Relaxed structures: SrCo3Ge2

In SrCo3Ge2, one Co atom in 18 was replaced by Cu, Pd or Ir. All runs used one cell of 36 atoms, in which the atoms and the lattice relaxed.

SrCo3Ge2 (P6/mmm), relaxed in r2SCAN:
{"group": "P6/mmm", "cell": {"a": 5.478, "c": 3.523}, "sites": [["Co", "3g", 0, 0.5, 0.5], ["Ge", "2c", "1/3", "2/3", 0], ["Sr", "1a", 0, 0, 0]]}

SrCo3Ge2 (P6/mmm), relaxed in PBEsol:
{"group": "P6/mmm", "cell": {"a": 5.401, "c": 3.548}, "sites": [["Co", "3g", 0, 0.5, 0.5], ["Ge", "2c", "1/3", "2/3", 0], ["Sr", "1a", 0, 0, 0]]}

SrCo3Ge2 (P6/mmm), relaxed in HSE06:
{"group": "P6/mmm", "cell": {"a": 5.522, "c": 3.444}, "sites": [["Co", "3g", 0, 0.5, 0.5], ["Ge", "2c", "1/3", "2/3", 0], ["Sr", "1a", 0, 0, 0]]}

Cu substituting for Co in SrCo3Ge2 (P6/mmm), 1 in 18, relaxed in r2SCAN:
{"group": "C2/m", "cell": {"a": 15.191, "b": 9.491, "c": 8.956, "beta": 121.2}, "sites": [["Co", "2a", 0, 0, 0], ["Co", "4e", 0.25, 0.25, 0], ["Co", "4f", 0.25, 0.25, 0.5], ["Co", "4i", 0.1668, 0.5, 0.3318], ["Co", "4i", 0.1674, 0, 0.832], ["Co", "8j", 0.0817, 0.2513, 0.6613], ["Co", "8j", 0.083, 0.2483, 0.1625], ["Cu", "2d", 0, 0.5, 0.5], ["Ge", "8j", 0.083, 0.1658, 0.9132], ["Ge", "8j", 0.0846, 0.3287, 0.4109], ["Ge", "8j", 0.25, 0.3312, 0.2499], ["Sr", "4i", 0.0837, 0, 0.4185], ["Sr", "4i", 0.084, 0.5, 0.9205], ["Sr", "4i", 0.2482, 0, 0.2493]]}

Cu substituting for Co in SrCo3Ge2 (P6/mmm), 1 in 18, relaxed in PBEsol:
{"group": "C2/m", "cell": {"a": 15.254, "b": 9.364, "c": 8.947, "beta": 122.17}, "sites": [["Co", "2a", 0, 0, 0], ["Co", "4e", 0.25, 0.25, 0], ["Co", "4f", 0.25, 0.25, 0.5], ["Co", "4i", 0.166, 0.5, 0.3324], ["Co", "4i", 0.1673, 0, 0.8333], ["Co", "8j", 0.0818, 0.2499, 0.6616], ["Co", "8j", 0.0829, 0.2489, 0.1626], ["Cu", "2d", 0, 0.5, 0.5], ["Ge", "8j", 0.0832, 0.1662, 0.914], ["Ge", "8j", 0.0843, 0.328, 0.4118], ["Ge", "8j", 0.2498, 0.3324, 0.2498], ["Sr", "4i", 0.0839, 0.5, 0.9194], ["Sr", "4i", 0.0839, 0, 0.4177], ["Sr", "4i", 0.2482, 0, 0.2502]]}

Cu substituting for Co in SrCo3Ge2 (P6/mmm), 1 in 18, relaxed in HSE06:
{"group": "C2/m", "cell": {"a": 14.969, "b": 9.548, "c": 8.882, "beta": 120.04}, "sites": [["Co", "2a", 0, 0, 0], ["Co", "4e", 0.25, 0.25, 0], ["Co", "4f", 0.25, 0.25, 0.5], ["Co", "4i", 0.1672, 0.5, 0.3311], ["Co", "4i", 0.1672, 0, 0.8303], ["Co", "8j", 0.0821, 0.2525, 0.6617], ["Co", "8j", 0.0833, 0.2483, 0.1625], ["Cu", "2d", 0, 0.5, 0.5], ["Ge", "8j", 0.0827, 0.1657, 0.9123], ["Ge", "8j", 0.0849, 0.3284, 0.4097], ["Ge", "8j", 0.2498, 0.1697, 0.7499], ["Sr", "4i", 0.0837, 0, 0.4192], ["Sr", "4i", 0.0846, 0.5, 0.9227], ["Sr", "4i", 0.2471, 0, 0.2479]]}

Pd substituting for Co in SrCo3Ge2 (P6/mmm), 1 in 18, relaxed in r2SCAN:
{"group": "C2/m", "cell": {"a": 15.193, "b": 9.556, "c": 8.955, "beta": 121.26}, "sites": [["Co", "2a", 0, 0, 0], ["Co", "4e", 0.25, 0.25, 0], ["Co", "4f", 0.25, 0.25, 0.5], ["Co", "4i", 0.1646, 0.5, 0.3314], ["Co", "4i", 0.1675, 0, 0.8319], ["Co", "8j", 0.0826, 0.2481, 0.1607], ["Co", "8j", 0.0826, 0.2439, 0.6616], ["Ge", "8j", 0.0833, 0.1649, 0.9136], ["Ge", "8j", 0.0841, 0.3236, 0.4094], ["Ge", "8j", 0.2486, 0.3328, 0.249], ["Pd", "2d", 0, 0.5, 0.5], ["Sr", "4i", 0.0835, 0.5, 0.9179], ["Sr", "4i", 0.0846, 0, 0.4182], ["Sr", "4i", 0.2496, 0, 0.2517]]}

Pd substituting for Co in SrCo3Ge2 (P6/mmm), 1 in 18, relaxed in PBEsol:
{"group": "C2/m", "cell": {"a": 15.25, "b": 9.43, "c": 8.944, "beta": 122.19}, "sites": [["Co", "2a", 0, 0, 0], ["Co", "4e", 0.25, 0.25, 0], ["Co", "4f", 0.25, 0.25, 0.5], ["Co", "4i", 0.1641, 0.5, 0.332], ["Co", "4i", 0.1672, 0, 0.8324], ["Co", "8j", 0.0825, 0.2487, 0.1613], ["Co", "8j", 0.0827, 0.2429, 0.6623], ["Ge", "8j", 0.0835, 0.1652, 0.9146], ["Ge", "8j", 0.0839, 0.3231, 0.4107], ["Ge", "8j", 0.2485, 0.3336, 0.2488], ["Pd", "2d", 0, 0.5, 0.5], ["Sr", "4i", 0.0831, 0.5, 0.9172], ["Sr", "4i", 0.0846, 0, 0.4175], ["Sr", "4i", 0.25, 0, 0.2519]]}

Pd substituting for Co in SrCo3Ge2 (P6/mmm), 1 in 18, relaxed in HSE06:
{"group": "C2/m", "cell": {"a": 14.946, "b": 9.614, "c": 8.872, "beta": 119.95}, "sites": [["Co", "2a", 0, 0, 0], ["Co", "4e", 0.25, 0.25, 0], ["Co", "4f", 0.25, 0.25, 0.5], ["Co", "4i", 0.165, 0.5, 0.3308], ["Co", "4i", 0.1676, 0, 0.8315], ["Co", "8j", 0.0829, 0.2455, 0.6616], ["Co", "8j", 0.0831, 0.2479, 0.1608], ["Ge", "8j", 0.0828, 0.165, 0.9124], ["Ge", "8j", 0.0842, 0.3241, 0.4084], ["Ge", "8j", 0.249, 0.3323, 0.2492], ["Pd", "2d", 0, 0.5, 0.5], ["Sr", "4i", 0.0842, 0.5, 0.9197], ["Sr", "4i", 0.0843, 0, 0.4192], ["Sr", "4i", 0.2485, 0, 0.2508]]}

Ir substituting for Co in SrCo3Ge2 (P6/mmm), 1 in 18, relaxed in r2SCAN:
{"group": "C2/m", "cell": {"a": 15.184, "b": 9.546, "c": 8.949, "beta": 121.24}, "sites": [["Co", "2a", 0, 0, 0], ["Co", "4e", 0.25, 0.25, 0], ["Co", "4f", 0.25, 0.25, 0.5], ["Co", "4i", 0.1653, 0.5, 0.3317], ["Co", "4i", 0.1667, 0, 0.8319], ["Co", "8j", 0.0831, 0.2486, 0.1621], ["Co", "8j", 0.0835, 0.2456, 0.664], ["Ge", "8j", 0.083, 0.1654, 0.9141], ["Ge", "8j", 0.0839, 0.3253, 0.4109], ["Ge", "8j", 0.249, 0.3338, 0.2491], ["Ir", "2d", 0, 0.5, 0.5], ["Sr", "4i", 0.083, 0.5, 0.9155], ["Sr", "4i", 0.0843, 0, 0.4176], ["Sr", "4i", 0.2487, 0.5, 0.7478]]}

Ir substituting for Co in SrCo3Ge2 (P6/mmm), 1 in 18, relaxed in PBEsol:
{"group": "C2/m", "cell": {"a": 15.248, "b": 9.418, "c": 8.941, "beta": 122.21}, "sites": [["Co", "2a", 0, 0, 0], ["Co", "4e", 0.25, 0.25, 0], ["Co", "4f", 0.25, 0.25, 0.5], ["Co", "4i", 0.1652, 0.5, 0.3318], ["Co", "4i", 0.1667, 0, 0.8319], ["Co", "8j", 0.0829, 0.2488, 0.1624], ["Co", "8j", 0.0837, 0.2457, 0.6651], ["Ge", "8j", 0.0833, 0.1654, 0.9149], ["Ge", "8j", 0.084, 0.325, 0.4117], ["Ge", "8j", 0.2489, 0.3339, 0.249], ["Ir", "2d", 0, 0.5, 0.5], ["Sr", "4i", 0.0828, 0.5, 0.9152], ["Sr", "4i", 0.0843, 0, 0.4174], ["Sr", "4i", 0.2486, 0.5, 0.7476]]}

Ir substituting for Co in SrCo3Ge2 (P6/mmm), 1 in 18, relaxed in HSE06:
{"group": "C2/m", "cell": {"a": 14.889, "b": 9.625, "c": 8.849, "beta": 119.69}, "sites": [["Co", "2a", 0, 0, 0], ["Co", "4e", 0.25, 0.25, 0], ["Co", "4f", 0.25, 0.25, 0.5], ["Co", "4i", 0.1636, 0.5, 0.3331], ["Co", "4i", 0.1655, 0, 0.8327], ["Co", "8j", 0.0842, 0.2451, 0.6624], ["Co", "8j", 0.0845, 0.2488, 0.1615], ["Ge", "8j", 0.0817, 0.1666, 0.9115], ["Ge", "8j", 0.0827, 0.3239, 0.4087], ["Ge", "8j", 0.2491, 0.3367, 0.2493], ["Ir", "2d", 0, 0.5, 0.5], ["Sr", "4i", 0.0829, 0.5, 0.9156], ["Sr", "4i", 0.0843, 0, 0.4177], ["Sr", "4i", 0.2488, 0.5, 0.7481]]}
